GdRu2Al10 (Cmcm)

The starting structure is Materials Project mp-1192913.

Method
VASP relaxed the atoms and the lattice in PBE+U, with PBE PAW potentials (Al, Ru_pv, Gd), a 520 eV cutoff, Gaussian smearing of 0.1 eV, U = 6 eV on Gd f and 4×4×3 k-points along the computed cell's own vectors. The spins are collinear and spin–orbit coupling is left out, so no moment has an orbital part. An atom's moment is the part within a sphere round it, so the atoms' moments needn't add up to the cell's. In a test, a search of spin orders like the one below ended with antiparallel spins for three in four known antiferromagnets, and with parallel ones for seven in eight ferromagnets.

Computing times, on virtual CPUs of a shared Intel Xeon server
Method | k-points | Work | Runs | Total CPU time
PBE+U (VASP) | 4×4×3 | 1 cell of 26 atoms, relaxed | 5 | 4.7 h
A total includes any relaxation, mostly from another method's geometry, and further runs for band edges, spin states, other properties or references, whose cells and meshes can differ.

The PBE+U formation energy is against the pure elements, each relaxed by the same method, and has no fitted corrections. In a test on known compounds, such values lay typically 0.05 eV per atom from measured enthalpies, and over 0.18 in one case of ten. It doesn't show whether the crystal is stable against other compounds.

Structure
The crystal is orthorhombic (Cmcm). Its 26-atom cell in extended XYZ format, in Å:
26
Lattice="4.5558 -5.1268 0 4.5558 5.1268 0 0 0 9.1688" pbc="T T T"
Al 2.521 -1.386 6.877
Al 2.521 1.386 2.292
Al 6.591 1.386 2.292
Al 6.591 -1.386 6.877
Al 5.924 1.338 6.877
Al 5.924 -1.338 2.292
Al 3.188 -1.338 2.292
Al 3.188 1.338 6.877
Al 4.556 -3.51 3.662
Al 4.556 3.51 5.507
Al 4.556 -3.51 0.923
Al 4.556 3.51 8.246
Al 4.556 -1.261 5.032
Al 4.556 1.261 4.137
Al 4.556 -1.261 8.721
Al 4.556 1.261 0.448
Al 7.055 0 0
Al 7.055 0 4.584
Al 2.056 0 0
Al 2.056 0 4.584
Ru 2.278 -2.563 0
Ru 2.278 2.563 0
Ru 2.278 -2.563 4.584
Ru 2.278 2.563 4.584
Gd 4.556 -3.829 6.877
Gd 4.556 3.829 2.292

Spin moments in μB, in the same order of atoms:
PBE+U: 0.00 0.00 0.00 0.00 0.00 0.00 0.00 0.00 0.00 0.00 0.00 0.00 0.00 0.00 0.00 0.00 0.00 0.00 0.00 0.00 0.00 0.00 0.00 0.00 6.92 −6.92

Results
Net spin moment of the 26-atom cell: PBE+U gives 0.00 μB
Formation energy: PBE+U gives −0.504 eV/atom
Volume: PBE+U gives 16.47 Å³ per atom

In PBE+U the state given has antiparallel spins that cancel, and no gap or one of under 0.1 eV. Its spins started with sizes of 7 μB on Gd. The crystal was first relaxed from a start with parallel spins, and one other pattern of signs was then tried at that geometry. That lay 2 meV per atom of Gd below the first state, so it was relaxed in its turn and is the one given. The first had parallel spins, with a net moment of 14.20 μB for this cell. So small a difference leaves the true order open. The relaxation kept the symmetry of the atoms and their starting spins. Any distortions of under 0.02 Å were then averaged out.